In3BiO4F4 (P1)

In3BiO4F4 was modelled from ScOF (P21/c) by replacing Sc by In, then replacing 25% of the In by Lu in an ordered pattern, then replacing Lu by Bi.

How was it computed?
We optimised the atoms and lattice with plane-wave PBEsol. We then ran the hybrid HSE06 on the result. For comparison we relaxed it with the machine-learned potential SevenNet-0.

Computing times, on virtual CPUs of a shared AMD EPYC server
Method | k-points | One run
PBEsol | 7×6×6 | 2.9 min on 1 CPU
r2SCAN | 7×6×6 | 1.9 min on 1 CPU
PBE0 | 4×4×4 | 2.1 min on 2 CPUs
HSE06 | 7×6×6 | 2.4 min on 6 CPUs
SevenNet-0 | n/a | under 1 s on 1 CPU
One run is the wall time to compute the 12-atom cell from scratch, at fixed geometry with those k-points, plus any analysis of its bands, orbitals and charges, which differs between methods.

An atom moved by 0.9 Å as the cell relaxed, so its bonds may not be those that it was built with. Spin-orbit coupling is left out of the properties listed below, though the crystal holds Bi.

Where are the atoms?
Triclinic, P1 (No. 1), with a = 5.373 Å, b = 5.395 Å, c = 5.502 Å, α = 93.4°, β = 93.6°, γ = 90.7°
O (0.057, 0.221, 0.012), (0.963, 0.717, 0.981), (0.981, 0.727, 0.480), (0.977, 0.231, 0.505)
F (0.481, 0.746, 0.129), (0.584, 0.260, 0.918), (0.473, 0.301, 0.375), (0.455, 0.878, 0.606)
Bi (0.216, 0.492, 0.752)
In (0.797, 0.463, 0.222), (0.819, 0.987, 0.745), (0.198, 0.977, 0.275)

What does the calculation predict?
Property | PBEsol | HSE06 | SevenNet-0
Band gap (eV) | 2.58 | 3.96 | n/a
Formation energy (eV/atom) | −1.978 | n/a | −1.966
Volume per atom (Å³) | 13.24 | n/a | 13.83
Bulk modulus (GPa) | n/a | n/a | 108
Harmonic-mean electron mass (m_e) | 1.053 | 1.005 | n/a

In PBEsol the gap is indirect.

What is known of its stability?
At 0 K, r2SCAN in a DFT program finds no imaginary vibration at the zone centre.